Relaxed structures: UAsS

Films of UAsS with (100) faces were cut to different thicknesses. Each has the bulk's composition, and bare surfaces. The in-plane lattice was held at the bulk's, and all atoms relaxed.

The (100) surface of UAsS (P4/nmm), 3.8 Å film, spin-polarized, relaxed in PBEsol:
6
Lattice="3.8013 0 0 0 7.9246 0 0 0 14.9007" pbc="T T F"
As 0 0.508 6.218
S 1.901 4.483 6.189
U 0 5.886 7.408
U 1.901 2.039 7.492
S 0 3.442 8.712
As 1.901 7.416 8.683

The (100) surface of UAsS (P4/nmm), 5.7 Å film, spin-polarized, relaxed in PBEsol:
9
Lattice="3.8013 0 0 0 7.9246 0 0 0 16.8014" pbc="T T F"
As 0 0.124 6.477
S 1.901 4.965 6.544
U 1.901 2.329 6.673
S 0 2.852 8.401
U 0 5.561 8.401
As 1.901 7.918 8.401
U 1.901 2.329 10.128
As 0 0.124 10.324
S 1.901 4.965 10.258

The (100) surface of UAsS (P4/nmm), 7.6 Å film, spin-polarized, relaxed in PBEsol:
12
Lattice="3.8013 0 0 0 7.9246 0 0 0 18.7021" pbc="T T F"
As 0 0.211 6.391
S 1.901 4.943 6.449
U 1.901 2.321 6.787
U 0 5.627 8.222
As 1.901 0.007 8.425
S 0 2.865 8.564
S 1.901 5.06 10.138
As 0 7.917 10.277
U 1.901 2.297 10.48
U 0 5.604 11.915
S 0 2.982 12.253
As 1.901 7.714 12.311
